Relaxed structures: CoNiCu2

A uniaxial stress strained CoNiCu2 along [100]. Positive strain is tensile. Indices refer to the conventional cell of the ordered crystal (Pmm2). The atoms and the rest of the lattice relaxed, so that the only stress is the imposed one.

CoNiCu2 (Pmm2), -1% uniaxial strain along [100], spin-polarized, relaxed in PBE (Quantum ESPRESSO) (doubtful):
{"group": "Pmm2", "cell": {"a": 2.489, "b": 3.58, "c": 10.161}, "sites": [["Co", "1a", 0, 0, 0.0018], ["Co", "1d", 0.5, 0.5, 0.1154], ["Cu", "1a", 0, 0, 0.2478], ["Cu", "1a", 0, 0, 0.5033], ["Cu", "1a", 0, 0, 0.7517], ["Cu", "1d", 0.5, 0.5, 0.3749], ["Ni", "1d", 0.5, 0.5, 0.6279], ["Ni", "1d", 0.5, 0.5, 0.8772]]}

CoNiCu2 (Pmm2), +1% uniaxial strain along [100], spin-polarized, relaxed in PBE (Quantum ESPRESSO) (doubtful):
{"group": "Pmm2", "cell": {"a": 2.539, "b": 3.527, "c": 10.184}, "sites": [["Co", "1a", 0, 0, 0.0017], ["Co", "1d", 0.5, 0.5, 0.1153], ["Cu", "1a", 0, 0, 0.2477], ["Cu", "1a", 0, 0, 0.5035], ["Cu", "1a", 0, 0, 0.7517], ["Cu", "1d", 0.5, 0.5, 0.375], ["Ni", "1d", 0.5, 0.5, 0.628], ["Ni", "1d", 0.5, 0.5, 0.8771]]}

CoNiCu2 (Pmm2), +2% uniaxial strain along [100], spin-polarized, relaxed in PBE (Quantum ESPRESSO) (doubtful):
{"group": "Pmm2", "cell": {"a": 2.565, "b": 3.498, "c": 10.192}, "sites": [["Co", "1a", 0, 0, 0.0018], ["Co", "1d", 0.5, 0.5, 0.1154], ["Cu", "1a", 0, 0, 0.2478], ["Cu", "1a", 0, 0, 0.5034], ["Cu", "1a", 0, 0, 0.7516], ["Cu", "1d", 0.5, 0.5, 0.3751], ["Ni", "1d", 0.5, 0.5, 0.6279], ["Ni", "1d", 0.5, 0.5, 0.877]]}

CoNiCu2 (Pmm2), +2% uniaxial strain along [100], other dimensions held, spin-polarized, relaxed in PBE (Quantum ESPRESSO) (doubtful):
{"group": "Pmm2", "cell": {"a": 2.565, "b": 3.553, "c": 10.168}, "sites": [["Co", "1a", 0, 0, 0.0018], ["Co", "1d", 0.5, 0.5, 0.1152], ["Cu", "1a", 0, 0, 0.248], ["Cu", "1a", 0, 0, 0.5035], ["Cu", "1a", 0, 0, 0.7516], ["Cu", "1d", 0.5, 0.5, 0.3751], ["Ni", "1d", 0.5, 0.5, 0.628], ["Ni", "1d", 0.5, 0.5, 0.8768]]}
